Relaxed structures: LaZr3Si4

Biaxial strain was applied to LaZr3Si4 in the (001) plane. Positive strain is tensile. Indices refer to the conventional cell of the ordered crystal (Pm). The atoms and the rest of the lattice relaxed, so that the only stress is the imposed one.

LaZr3Si4 (Pm), relaxed in PBE (VASP):
{"group": "Pm", "cell": {"a": 5.515, "b": 3.826, "c": 7.454, "beta": 91.64}, "sites": [["La", "1a", 0.6271, 0, 0.6783], ["Si", "1a", 0.1348, 0, 0.5283], ["Si", "1a", 0.3552, 0, 0.0486], ["Si", "1b", 0.6309, 0.5, 0.98], ["Si", "1b", 0.8729, 0.5, 0.4427], ["Zr", "1a", 0.8831, 0, 0.1778], ["Zr", "1b", 0.1217, 0.5, 0.8307], ["Zr", "1b", 0.3742, 0.5, 0.3135]]}

LaZr3Si4 (Pm), -0.75% biaxial strain in the (001) plane, relaxed in r2SCAN (VASP):
{"group": "Pm", "cell": {"a": 5.471, "b": 3.788, "c": 7.513, "beta": 91.7}, "sites": [["La", "1a", 0.6269, 0, 0.6792], ["Si", "1a", 0.1346, 0, 0.5268], ["Si", "1a", 0.3564, 0, 0.0486], ["Si", "1b", 0.6295, 0.5, 0.9804], ["Si", "1b", 0.8731, 0.5, 0.4425], ["Zr", "1a", 0.8839, 0, 0.1782], ["Zr", "1b", 0.1206, 0.5, 0.8326], ["Zr", "1b", 0.3751, 0.5, 0.3117]]}

LaZr3Si4 (Pm), -0.75% biaxial strain in the (001) plane, relaxed in PBE (VASP):
{"group": "Pm", "cell": {"a": 5.474, "b": 3.797, "c": 7.509, "beta": 91.56}, "sites": [["La", "1a", 0.6269, 0, 0.6794], ["Si", "1a", 0.1353, 0, 0.5276], ["Si", "1a", 0.3552, 0, 0.0484], ["Si", "1b", 0.6318, 0.5, 0.98], ["Si", "1b", 0.8716, 0.5, 0.4425], ["Zr", "1a", 0.8829, 0, 0.1787], ["Zr", "1b", 0.1211, 0.5, 0.8309], ["Zr", "1b", 0.3751, 0.5, 0.3126]]}

LaZr3Si4 (Pm), -1.5% biaxial strain in the (001) plane, relaxed in r2SCAN (VASP):
{"group": "Pm", "cell": {"a": 5.429, "b": 3.76, "c": 7.569, "beta": 91.64}, "sites": [["La", "1a", 0.6268, 0, 0.6804], ["Si", "1a", 0.1352, 0, 0.526], ["Si", "1a", 0.3562, 0, 0.0483], ["Si", "1b", 0.6304, 0.5, 0.9804], ["Si", "1b", 0.8717, 0.5, 0.4423], ["Zr", "1a", 0.8838, 0, 0.1789], ["Zr", "1b", 0.1201, 0.5, 0.8329], ["Zr", "1b", 0.376, 0.5, 0.3107]]}

LaZr3Si4 (Pm), -1.5% biaxial strain in the (001) plane, relaxed in PBE (VASP):
{"group": "Pm", "cell": {"a": 5.432, "b": 3.768, "c": 7.565, "beta": 91.51}, "sites": [["La", "1a", 0.6266, 0, 0.6807], ["Si", "1a", 0.1359, 0, 0.5269], ["Si", "1a", 0.355, 0, 0.0481], ["Si", "1b", 0.6327, 0.5, 0.98], ["Si", "1b", 0.8703, 0.5, 0.4423], ["Zr", "1a", 0.8829, 0, 0.1795], ["Zr", "1b", 0.1207, 0.5, 0.831], ["Zr", "1b", 0.3759, 0.5, 0.3115]]}

LaZr3Si4 (Pm), -2.25% biaxial strain in the (001) plane, relaxed in r2SCAN (VASP):
{"group": "Pm", "cell": {"a": 5.388, "b": 3.731, "c": 7.628, "beta": 91.57}, "sites": [["La", "1a", 0.6266, 0, 0.6817], ["Si", "1a", 0.1358, 0, 0.5252], ["Si", "1a", 0.356, 0, 0.0481], ["Si", "1b", 0.6313, 0.5, 0.9804], ["Si", "1b", 0.8702, 0.5, 0.4421], ["Zr", "1a", 0.8836, 0, 0.1797], ["Zr", "1b", 0.1197, 0.5, 0.8334], ["Zr", "1b", 0.3768, 0.5, 0.3095]]}

LaZr3Si4 (Pm), -2.25% biaxial strain in the (001) plane, relaxed in PBE (VASP):
{"group": "Pm", "cell": {"a": 5.391, "b": 3.74, "c": 7.624, "beta": 91.44}, "sites": [["La", "1a", 0.6264, 0, 0.682], ["Si", "1a", 0.1365, 0, 0.5261], ["Si", "1a", 0.3547, 0, 0.0479], ["Si", "1b", 0.6337, 0.5, 0.98], ["Si", "1b", 0.8689, 0.5, 0.4422], ["Zr", "1a", 0.8827, 0, 0.1803], ["Zr", "1b", 0.1204, 0.5, 0.8312], ["Zr", "1b", 0.3766, 0.5, 0.3104]]}

LaZr3Si4 (Pm), -2.25% biaxial strain in the (001) plane, other dimensions held, relaxed in r2SCAN (VASP):
{"group": "Pm", "cell": {"a": 5.388, "b": 3.731, "c": 7.459, "beta": 91.72}, "sites": [["La", "1a", 0.6269, 0, 0.68], ["Si", "1a", 0.1353, 0, 0.5269], ["Si", "1a", 0.3564, 0, 0.048], ["Si", "1b", 0.6301, 0.5, 0.9804], ["Si", "1b", 0.8722, 0.5, 0.4429], ["Zr", "1a", 0.8838, 0, 0.1786], ["Zr", "1b", 0.1195, 0.5, 0.8309], ["Zr", "1b", 0.3759, 0.5, 0.3123]]}

LaZr3Si4 (Pm), -2.25% biaxial strain in the (001) plane, other dimensions held, relaxed in PBE (VASP):
{"group": "Pm", "cell": {"a": 5.391, "b": 3.74, "c": 7.454, "beta": 91.6}, "sites": [["La", "1a", 0.6267, 0, 0.6803], ["Si", "1a", 0.1359, 0, 0.5277], ["Si", "1a", 0.3554, 0, 0.0478], ["Si", "1b", 0.6323, 0.5, 0.9799], ["Si", "1b", 0.8708, 0.5, 0.4429], ["Zr", "1a", 0.8831, 0, 0.1789], ["Zr", "1b", 0.1201, 0.5, 0.8295], ["Zr", "1b", 0.3758, 0.5, 0.313]]}
